Relaxed structures: Hf2Se3Te

A uniaxial stress strained Hf2Se3Te along [1-100]. Positive strain is tensile. The atoms and the rest of the lattice relaxed, so that the only stress is the imposed one.

Hf2Se3Te (P3m1), relaxed in HSE06+D3(BJ):
{"group": "P3m1", "cell": {"a": 3.744, "c": 12.253}, "sites": [["Hf", "1a", 0, 0, 0.0044], ["Hf", "1a", 0, 0, 0.4862], ["Se", "1b", "1/3", "2/3", 0.1312], ["Se", "1c", "2/3", "1/3", 0.3628], ["Se", "1c", "2/3", "1/3", 0.8774], ["Te", "1b", "1/3", "2/3", 0.638]]}

Hf2Se3Te (P3m1), -0.75% uniaxial strain along [1-100], relaxed in r2SCAN+D3(BJ):
{"group": "Cm", "cell": {"a": 6.533, "b": 3.806, "c": 12.761, "beta": 90.16}, "sites": [["Hf", "2a", 0, 0, 0.9947], ["Hf", "2a", 0.0002, 0, 0.5148], ["Se", "2a", 0.1665, 0.5, 0.6319], ["Se", "2a", 0.1666, 0.5, 0.1156], ["Se", "2a", 0.3333, 0, 0.8739], ["Te", "2a", 0.3333, 0, 0.3691]]}

Hf2Se3Te (P3m1), -0.75% uniaxial strain along [1-100], relaxed in rVV10:
{"group": "Cm", "cell": {"a": 6.605, "b": 3.847, "c": 12.757, "beta": 90.16}, "sites": [["Hf", "2a", 0.0002, 0, 0.5151], ["Hf", "2a", 0.5, 0.5, 0.9946], ["Se", "2a", 0.1665, 0.5, 0.6345], ["Se", "2a", 0.1667, 0.5, 0.1181], ["Se", "2a", 0.3334, 0, 0.8713], ["Te", "2a", 0.3333, 0, 0.3663]]}

Hf2Se3Te (P3m1), -0.75% uniaxial strain along [1-100], relaxed in HSE06+D3(BJ):
{"group": "Cm", "cell": {"a": 6.435, "b": 3.749, "c": 12.268, "beta": 90.18}, "sites": [["Hf", "2a", 0, 0, 0.9955], ["Hf", "2a", 0.0003, 0, 0.5138], ["Se", "2a", 0.1665, 0.5, 0.6375], ["Se", "2a", 0.1666, 0.5, 0.1228], ["Se", "2a", 0.3333, 0, 0.8686], ["Te", "2a", 0.3333, 0, 0.3617]]}

Hf2Se3Te (P3m1), -1.5% uniaxial strain along [1-100], relaxed in r2SCAN+D3(BJ):
{"group": "Cm", "cell": {"a": 6.484, "b": 3.812, "c": 12.778, "beta": 90.36}, "sites": [["Hf", "2a", 0.0006, 0, 0.5148], ["Hf", "2a", 0.4999, 0.5, 0.9947], ["Se", "2a", 0.1664, 0.5, 0.6322], ["Se", "2a", 0.1668, 0.5, 0.1158], ["Se", "2a", 0.3333, 0, 0.8736], ["Te", "2a", 0.3329, 0, 0.3689]]}

Hf2Se3Te (P3m1), -1.5% uniaxial strain along [1-100], relaxed in rVV10:
{"group": "Cm", "cell": {"a": 6.555, "b": 3.853, "c": 12.781, "beta": 90.35}, "sites": [["Hf", "2a", 0.0004, 0, 0.5152], ["Hf", "2a", 0.5, 0.5, 0.9946], ["Se", "2a", 0.1664, 0.5, 0.6348], ["Se", "2a", 0.1668, 0.5, 0.1183], ["Se", "2a", 0.3333, 0, 0.8711], ["Te", "2a", 0.3331, 0, 0.3661]]}

Hf2Se3Te (P3m1), -1.5% uniaxial strain along [1-100], relaxed in HSE06+D3(BJ):
{"group": "Cm", "cell": {"a": 6.387, "b": 3.755, "c": 12.28, "beta": 90.39}, "sites": [["Hf", "2a", 0.0003, 0, 0.5136], ["Hf", "2a", 0.5, 0.5, 0.9957], ["Se", "2a", 0.1665, 0.5, 0.6376], ["Se", "2a", 0.1669, 0.5, 0.1233], ["Se", "2a", 0.3333, 0, 0.8684], ["Te", "2a", 0.3331, 0, 0.3614]]}

Hf2Se3Te (P3m1), -2.25% uniaxial strain along [1-100], relaxed in r2SCAN+D3(BJ):
{"group": "Cm", "cell": {"a": 6.435, "b": 3.818, "c": 12.794, "beta": 90.57}, "sites": [["Hf", "2a", 0.0007, 0, 0.5148], ["Hf", "2a", 0.5, 0.5, 0.9946], ["Se", "2a", 0.1664, 0.5, 0.6324], ["Se", "2a", 0.167, 0.5, 0.116], ["Se", "2a", 0.3332, 0, 0.8734], ["Te", "2a", 0.3327, 0, 0.3687]]}

Hf2Se3Te (P3m1), -2.25% uniaxial strain along [1-100], relaxed in rVV10:
{"group": "Cm", "cell": {"a": 6.505, "b": 3.858, "c": 12.804, "beta": 90.54}, "sites": [["Hf", "2a", 0.0005, 0, 0.5152], ["Hf", "2a", 0.5, 0.5, 0.9945], ["Se", "2a", 0.1663, 0.5, 0.6351], ["Se", "2a", 0.1669, 0.5, 0.1184], ["Se", "2a", 0.3333, 0, 0.8708], ["Te", "2a", 0.333, 0, 0.3659]]}

Hf2Se3Te (P3m1), -2.25% uniaxial strain along [1-100], relaxed in HSE06+D3(BJ):
{"group": "Cm", "cell": {"a": 6.338, "b": 3.762, "c": 12.293, "beta": 90.61}, "sites": [["Hf", "2a", 0.0006, 0, 0.5136], ["Hf", "2a", 0.5, 0.5, 0.9957], ["Se", "2a", 0.1665, 0.5, 0.6379], ["Se", "2a", 0.167, 0.5, 0.1235], ["Se", "2a", 0.3332, 0, 0.8682], ["Te", "2a", 0.3328, 0, 0.3612]]}

Hf2Se3Te (P3m1), -2.25% uniaxial strain along [1-100], other dimensions held, relaxed in r2SCAN+D3(BJ):
{"group": "Cm", "cell": {"a": 6.434, "b": 3.8, "c": 12.744, "beta": 90.0}, "sites": [["Hf", "2a", 0.0002, 0, 0.0053], ["Hf", "2a", 0.0003, 0, 0.4852], ["Se", "2a", 0.1643, 0.5, 0.3669], ["Se", "2a", 0.1651, 0.5, 0.8833], ["Se", "2a", 0.3352, 0, 0.1273], ["Te", "2a", 0.3348, 0, 0.6321]]}

Hf2Se3Te (P3m1), -2.25% uniaxial strain along [1-100], other dimensions held, relaxed in rVV10:
{"group": "Cm", "cell": {"a": 6.505, "b": 3.842, "c": 12.735, "beta": 90.0}, "sites": [["Hf", "2a", 0.0001, 0, 0.0055], ["Hf", "2a", 0.0002, 0, 0.4848], ["Se", "2a", 0.1643, 0.5, 0.3641], ["Se", "2a", 0.1652, 0.5, 0.8808], ["Se", "2a", 0.3353, 0, 0.1299], ["Te", "2a", 0.3349, 0, 0.635]]}

Hf2Se3Te (P3m1), -2.25% uniaxial strain along [1-100], other dimensions held, relaxed in HSE06+D3(BJ):
{"group": "Cm", "cell": {"a": 6.338, "b": 3.743, "c": 12.258, "beta": 90.0}, "sites": [["Hf", "2a", 0.0002, 0, 0.4862], ["Hf", "2a", 0.0003, 0, 0.0044], ["Se", "2a", 0.1641, 0.5, 0.3615], ["Se", "2a", 0.1652, 0.5, 0.8761], ["Se", "2a", 0.3356, 0, 0.1325], ["Te", "2a", 0.3346, 0, 0.6393]]}
